Relaxed structures: ZnO

The crystal structure of ZnO was changed from P42/mnm to rocksalt or wurtzite. The composition was held, and the atoms and the lattice relaxed within each structure's symmetry.

ZnO (P42/mnm), relaxed in PW91 (Quantum ESPRESSO):
{"group": "P4_2/mnm", "cell": {"a": 5.596, "c": 3.278}, "sites": [["O", "4f", 0.1816, 0.8184, 0.5], ["Zn", "4g", 0.182, 0.182, 0.5]]}

ZnO (P42/mnm), relaxed in LDA (SIESTA):
{"group": "P4_2/mnm", "cell": {"a": 5.421, "c": 3.211}, "sites": [["O", "4f", 0.1824, 0.8176, 0.5], ["Zn", "4g", 0.1823, 0.1823, 0.5]]}
